Relaxed structures from a DFT study of Sb on B's site in BP (F-43m)

They can include metastable forms, forms that only their symmetry keeps from distorting, and reference structures, such as a clean host or a free molecule. Many lattices were held, and may come from another functional.

A supercell with the defect (31 B, 32 P and 1 Sb atoms, charge +1, net moment 1 μB), relaxed in r2SCAN:
64
Lattice="0 9.0641 0 -9.0641 0 0 0 0 9.0641" pbc="T T T"
B -4.532 0 0
Sb 0 0 0
B -2.319 2.319 0.008
B -4.532 4.532 0
B 0 4.532 0
B -6.745 6.745 0.008
P -3.407 1.134 1.134
P -5.638 3.426 1.134
P -1.134 3.407 1.134
P -3.426 5.638 1.134
P -7.93 5.657 1.134
P -5.658 7.93 1.134
P -7.702 1.362 1.363
P -1.363 7.702 1.362
B -2.319 0.008 2.319
B -4.528 2.269 2.269
B -0.008 2.319 2.319
B -6.795 4.536 2.269
B -2.269 4.528 2.269
B -9.056 6.745 2.319
B -4.536 6.795 2.269
B -6.745 9.056 2.319
P -5.638 1.134 3.426
P -1.134 1.134 3.407
P -7.93 3.426 3.426
P -3.398 3.398 3.398
P -1.135 5.638 3.426
P -5.666 5.666 3.398
P -7.93 7.93 3.407
P -3.426 7.93 3.426
B -4.532 0 4.532
B 0 0 4.532
B -6.795 2.269 4.536
B -2.269 2.269 4.528
B -4.532 4.532 4.532
B 0 4.532 4.532
B -6.795 6.795 4.528
B -2.269 6.795 4.536
P -3.426 1.134 5.638
P -1.135 3.426 5.638
P -7.93 5.638 5.638
P -5.638 7.93 5.638
P -7.931 1.134 5.657
P -5.666 3.398 5.666
P -3.398 5.666 5.666
P -1.134 7.93 5.657
B -6.745 0.008 6.745
B -9.056 2.319 6.745
B -0.008 6.745 6.745
B -2.32 9.056 6.745
B -4.536 2.269 6.795
B -6.795 4.528 6.795
B -2.269 4.536 6.795
B -4.528 6.795 6.795
P -1.363 1.362 7.701
P -7.702 7.701 7.701
P -5.658 1.134 7.93
P -7.93 3.406 7.93
P -3.426 3.426 7.93
P -5.638 5.638 7.93
P -1.134 5.657 7.93
P -3.407 7.93 7.93
B -6.745 2.319 9.056
B -2.319 6.745 9.056

A supercell with the defect (107 B, 108 P and 1 Sb atoms, charge +1, net moment 1 μB), relaxed in r2SCAN:
216
Lattice="0 13.5962 0 -13.5962 0 0 0 0 13.5962" pbc="T T T"
B -4.543 0 -0.001
B -6.798 2.269 0
B -2.331 2.33 0.006
B -0.001 4.542 0.001
B -4.557 4.558 0.001
B -11.327 6.797 0
B -6.797 6.798 -0.001
B -2.269 6.798 -0.001
B -9.038 9.038 0.001
B 0.001 9.053 -0.001
B -11.265 11.264 0.006
B -6.798 11.327 -0.001
B -9.053 13.595 0.001
P -7.925 1.135 1.136
P -3.416 1.135 1.134
P -10.154 3.442 1.139
P -5.671 3.404 1.134
P -1.135 3.414 1.135
P -12.461 5.67 1.136
P -7.92 5.675 1.135
P -3.405 5.67 1.134
P -10.191 7.925 1.134
P -5.675 7.921 1.135
P -1.135 7.924 1.135
P -12.461 10.179 1.134
P -7.925 10.191 1.134
P -3.44 10.156 1.136
P -10.181 12.46 1.135
P -5.671 12.46 1.135
P -12.222 1.373 1.382
P -1.353 12.243 1.353
B -6.798 0 2.269
B -2.324 0.009 2.324
B -9.049 2.271 2.272
B -4.538 2.271 2.27
B -0.006 2.33 2.331
B -11.324 4.546 2.272
B -6.796 4.536 2.269
B -2.27 4.539 2.27
B -9.06 6.799 2.269
B -4.535 6.797 2.268
B 0.001 6.798 2.269
B -11.325 9.058 2.27
B -6.798 9.061 2.268
B -2.27 9.052 2.27
B -13.587 11.271 2.324
B -9.057 11.325 2.27
B -4.544 11.325 2.27
B -11.265 13.589 2.331
P -10.153 1.136 3.443
P -5.67 1.134 3.404
P -1.134 1.135 3.416
P -12.459 3.443 3.443
P -7.924 3.404 3.405
P -3.401 3.4 3.401
P -10.192 5.671 3.405
P -5.665 5.665 3.402
P -1.134 5.67 3.405
P -12.461 7.925 3.404
P -7.931 7.931 3.402
P -3.404 7.925 3.404
P -10.195 10.195 3.4
P -5.671 10.191 3.404
P -1.136 10.156 3.44
P -12.461 12.462 3.416
P -7.925 12.461 3.405
P -3.44 12.459 3.44
B 0.001 0 4.543
B -11.324 2.272 4.545
B -6.797 2.269 4.536
B -2.27 2.271 4.538
B -9.062 4.534 4.534
B -4.533 4.533 4.533
B -11.326 6.799 4.536
B -6.798 6.798 4.533
B -2.268 6.797 4.535
B -9.062 9.063 4.533
B -4.533 9.062 4.533
B -11.325 11.326 4.538
B -6.798 11.327 4.535
B -2.27 11.325 4.544
B -4.554 0.003 4.554
B -0.001 4.558 4.557
B -13.592 9.041 4.554
B -9.038 13.594 4.557
P -12.46 1.135 5.672
P -7.92 1.134 5.676
P -3.404 1.134 5.67
P -10.192 3.404 5.673
P -5.665 3.401 5.665
P -1.134 3.404 5.671
P -12.462 5.675 5.676
P -7.93 5.666 5.666
P -3.402 5.665 5.665
P -10.194 7.93 5.665
P -5.666 7.929 5.666
P -1.135 7.921 5.675
P -12.461 10.191 5.67
P -7.931 10.194 5.665
P -3.404 10.191 5.671
P -10.191 12.461 5.671
P -5.675 12.461 5.675
P -1.135 12.46 5.671
B -11.327 0 6.798
B -6.797 0 6.797
B -2.269 0 6.798
B -9.06 2.269 6.799
B -4.536 2.269 6.797
B 0 2.269 6.798
B -11.327 4.535 6.799
B -6.798 4.533 6.798
B -2.269 4.536 6.797
B -9.062 6.798 6.798
B -4.533 6.798 6.798
B 0.001 6.798 6.797
B -11.326 9.059 6.797
B -6.798 9.063 6.798
B -2.268 9.061 6.798
B -9.06 11.327 6.796
B -4.535 11.327 6.798
B 0.001 11.327 6.798
P -10.192 1.133 7.926
P -5.676 1.134 7.921
P -1.136 1.135 7.925
P -12.462 3.403 7.926
P -7.931 3.401 7.931
P -3.405 3.404 7.924
P -10.195 5.664 7.931
P -5.666 5.666 7.93
P -1.135 5.675 7.92
P -12.462 7.919 7.92
P -7.93 7.929 7.93
P -3.402 7.931 7.931
P -10.192 10.19 7.924
P -5.665 10.194 7.931
P -1.134 10.191 7.925
P -12.461 12.459 7.925
P -7.92 12.46 7.92
P -3.405 12.461 7.925
B -9.04 0.002 9.04
B -2.272 2.271 9.05
B -13.594 4.556 9.04
B -0.001 9.038 9.038
B -11.324 11.323 9.049
B -4.557 13.594 9.038
B -11.326 2.269 9.059
B -6.799 2.269 9.06
B -9.063 4.533 9.063
B -4.534 4.534 9.062
B -11.327 6.796 9.06
B -6.798 6.798 9.062
B -2.269 6.799 9.06
B -9.062 9.061 9.062
B -4.533 9.063 9.062
B -6.796 11.327 9.06
B -2.27 11.325 9.057
B -0.001 13.595 9.053
P -12.464 1.132 10.183
P -7.926 1.133 10.192
P -3.443 1.136 10.153
P -10.196 3.399 10.196
P -5.673 3.404 10.192
P -1.139 3.442 10.154
P -12.462 5.669 10.192
P -7.931 5.664 10.195
P -3.405 5.671 10.192
P -10.192 7.923 10.192
P -5.665 7.93 10.194
P -1.134 7.925 10.191
P -12.459 10.152 10.153
P -7.924 10.19 10.192
P -3.4 10.195 10.195
P -10.154 12.456 10.154
P -5.671 12.461 10.191
P -1.135 12.46 10.181
B -11.268 0.004 11.268
B -6.798 0 11.327
B -13.591 2.327 11.268
B -9.059 2.269 11.326
B -4.545 2.272 11.324
B -11.326 4.536 11.326
B -6.799 4.535 11.327
B -2.272 4.546 11.324
B -9.06 6.796 11.327
B -4.536 6.799 11.326
B 0 6.797 11.327
B -11.324 9.05 11.324
B -6.797 9.059 11.326
B -2.27 9.058 11.325
B -9.049 11.323 11.324
B -4.538 11.326 11.325
B -0.006 11.264 11.265
B -2.331 13.589 11.265
P -1.382 1.373 12.222
P -12.222 12.213 12.222
P -10.183 1.132 12.464
P -5.672 1.135 12.46
P -12.464 3.412 12.464
P -7.926 3.403 12.462
P -3.443 3.443 12.459
P -10.192 5.669 12.462
P -5.676 5.675 12.462
P -1.136 5.67 12.461
P -12.46 7.924 12.46
P -7.92 7.919 12.462
P -3.404 7.925 12.461
P -10.153 10.152 12.459
P -5.67 10.191 12.461
P -1.134 10.179 12.461
P -7.925 12.459 12.461
P -3.416 12.462 12.461
Sb -13.58 0.015 13.58
B -11.268 2.327 13.591
B -9.04 4.556 13.594
B -4.554 9.041 13.592
B -2.324 11.271 13.587

A supercell with the defect (31 B, 32 P and 1 Sb atoms, charge +1, net moment 1 μB), relaxed in HSE06 with r2SCAN's correction to the forces for the k-mesh:
64
Lattice="0 9.0329 0 -9.0329 0 0 0 0 9.0329" pbc="T T T"
B -2.309 2.312 0.007
B -6.719 6.721 0.007
P -3.395 1.127 1.13
P -5.619 3.411 1.131
P -1.13 3.393 1.13
P -7.903 5.635 1.13
P -3.414 5.617 1.131
P -5.638 7.9 1.13
P -7.676 1.354 1.359
P -1.354 7.676 1.354
B -2.308 0.01 2.308
B -4.511 2.261 2.258
B -0.007 2.312 2.309
B -6.769 4.52 2.258
B -2.258 4.514 2.258
B -9.02 6.723 2.308
B -4.517 6.772 2.258
B -6.719 9.023 2.309
P -5.619 1.128 3.414
P -1.13 1.127 3.395
P -7.902 3.411 3.414
P -3.386 3.384 3.386
P -5.646 5.644 3.386
P -1.131 5.617 3.414
P -7.903 7.901 3.395
P -3.413 7.9 3.413
B -9.03 0 4.514
B -4.514 0 4.514
B -6.77 2.261 4.517
B -2.258 2.261 4.511
B -9.03 4.517 4.514
B -4.514 4.516 4.514
B -6.769 6.772 4.511
B -2.258 6.772 4.517
P -7.904 1.127 5.639
P -3.414 1.128 5.619
P -5.647 3.384 5.647
P -1.131 3.411 5.619
P -7.902 5.616 5.619
P -3.386 5.644 5.646
P -5.619 7.899 5.619
P -1.13 7.901 5.638
B -6.72 0.009 6.72
B -9.021 2.311 6.72
B -0.007 6.721 6.719
B -2.309 9.024 6.719
B -4.517 2.261 6.77
B -6.77 4.513 6.77
B -2.258 4.52 6.769
B -4.511 6.772 6.769
P -1.359 1.355 7.676
P -7.676 7.672 7.676
P -5.639 1.127 7.904
P -7.904 3.392 7.904
P -3.414 3.411 7.902
P -5.619 5.616 7.902
P -1.13 5.635 7.903
P -3.395 7.901 7.903
Sb -9.028 0.003 9.028
B -4.514 0 9.03
B -6.72 2.311 9.022
B -9.03 4.517 9.03
B -4.514 4.517 9.03
B -2.308 6.723 9.021

A supercell with the defect (31 B, 32 P and 1 Sb atoms, charge +1, net moment 1 μB), relaxed in PBEsol with r2SCAN's correction to the forces for the k-mesh:
64
Lattice="0 9.0421 0 -9.0421 0 0 0 0 9.0421" pbc="T T T"
B -2.31 2.314 0.007
B -6.725 6.73 0.007
Sb -0.009 9.031 0.009
P -3.398 1.129 1.13
P -5.625 3.415 1.132
P -1.13 3.396 1.13
P -7.911 5.642 1.13
P -3.42 5.62 1.133
P -5.643 7.91 1.13
P -7.678 1.362 1.359
P -1.379 7.661 1.379
B -2.313 0.012 2.313
B -4.514 2.263 2.26
B -0.007 2.314 2.31
B -6.777 4.525 2.26
B -2.26 4.518 2.26
B -9.028 6.726 2.313
B -4.522 6.779 2.26
B -6.725 9.032 2.31
P -5.624 1.13 3.417
P -1.13 1.129 3.398
P -7.909 3.416 3.417
P -3.389 3.387 3.389
P -1.132 5.62 3.42
P -5.652 5.65 3.39
P -7.911 7.909 3.398
P -3.419 7.907 3.419
B -9.039 0.001 4.518
B -4.519 0 4.519
B -6.775 2.264 4.52
B -2.26 2.263 4.515
B -9.039 4.52 4.519
B -4.517 4.522 4.517
B -6.777 6.78 4.515
B -2.26 6.779 4.522
P -7.91 1.13 5.642
P -3.417 1.13 5.624
P -1.132 3.415 5.625
P -7.909 5.622 5.624
P -5.625 7.907 5.625
P -1.13 7.91 5.643
P -5.651 3.388 5.651
P -3.389 5.65 5.652
B -6.725 0.014 6.725
B -9.025 2.315 6.725
B -0.007 6.73 6.725
B -2.31 9.032 6.725
B -4.52 2.264 6.775
B -6.775 4.52 6.775
B -2.26 4.525 6.777
B -4.514 6.78 6.777
P -1.359 1.362 7.677
P -7.677 7.681 7.677
P -5.642 1.13 7.91
P -7.91 3.398 7.91
P -3.417 3.416 7.909
P -5.624 5.622 7.909
P -1.13 5.642 7.911
P -3.398 7.909 7.911
B -4.518 0.001 9.039
B -6.725 2.314 9.026
B -9.039 4.522 9.039
B -4.519 4.52 9.039
B -2.313 6.726 9.028
